Crystal record: Ca2Pd3Sb (P63/mmc)

The starting structure is a calculated one from the Alexandria database (agm003431709).

Method
The geometry is from r2SCAN (our DFT code, 500 eV cutoff) under symmetry constraints. Single-point runs followed with the hybrid HSE06 (our DFT code). Values from PBEsol (our DFT code) and the machine-learned potential PET-OMat-S follow a separate relaxation.

Computing times, on virtual CPUs of a shared AMD EPYC server
Method | k-points | One run
r2SCAN (our DFT code) | 7×7×4 | 70 s on 1 CPU
r2SCAN (VASP) | 7×7×4 | not given
PBEsol (our DFT code) | 7×7×4 | 40 s on 1 CPU
r2SCAN+SOC (our DFT code) | 7×7×4 | 2 min on 2 CPUs
TASK (VASP) | 7×7×4 | not given
HSE06 (our DFT code) | 7×7×4 | 70 s on 12 CPUs
HSE12s (our DFT code) | 7×7×4 | 69 s on 12 CPUs
PET-OMat-S | n/a | under 1 s on 1 CPU
One run is the wall time to compute the 12-atom cell from scratch, at fixed geometry with those k-points, plus any analysis of its bands, orbitals and charges, which differs between methods.

HSE06 tends to make a metal's bands too wide and its moments too large, so a GGA is often nearer to measurement. The density of states is a broadened average over interpolated bands, and can be 20% or more from the value at the Fermi level itself.

Properties
Property | r2SCAN | HSE06 | PBEsol | PET-OMat-S
Formation energy (eV/atom) | −0.833 | n/a | −0.805 | −0.788
Volume per atom (Å³) | 20.08 | n/a | 19.54 | 20.63
Bulk modulus (GPa) | n/a | n/a | 98 | 80
Density of states within 0.4 eV of E_F (states/eV per atom) | 0.48 | 0.43 | 0.48 | n/a
Shear modulus (GPa) | n/a | n/a | 42 | 32
Debye temperature from elasticity (K) | n/a | n/a | 294 | 261
Highest phonon at Γ (cm⁻¹) | n/a | n/a | 223 | 209

It has no band gap in r2SCAN. It has none in HSE06 or HSE12s either.

Stability
At 0 K, PBEsol finds no imaginary vibration at the zone centre.

Structure
The crystal is hexagonal (P63/mmc). Its primitive cell in extended XYZ format, in Å:
12
Lattice="5.6396 0 0 -2.8198 4.8841 0 0 0 8.747" pbc="T T T"
Ca 0 3.256 0.552
Ca 2.82 1.628 8.195
Ca 2.82 1.628 4.925
Ca 0 3.256 3.822
Pd 2.82 3.211 2.187
Pd 0 1.673 6.56
Pd -1.371 4.048 6.56
Pd 4.191 0.836 2.187
Pd 1.449 0.836 2.187
Pd 1.371 4.048 6.56
Sb 0 0 0
Sb 0 0 4.374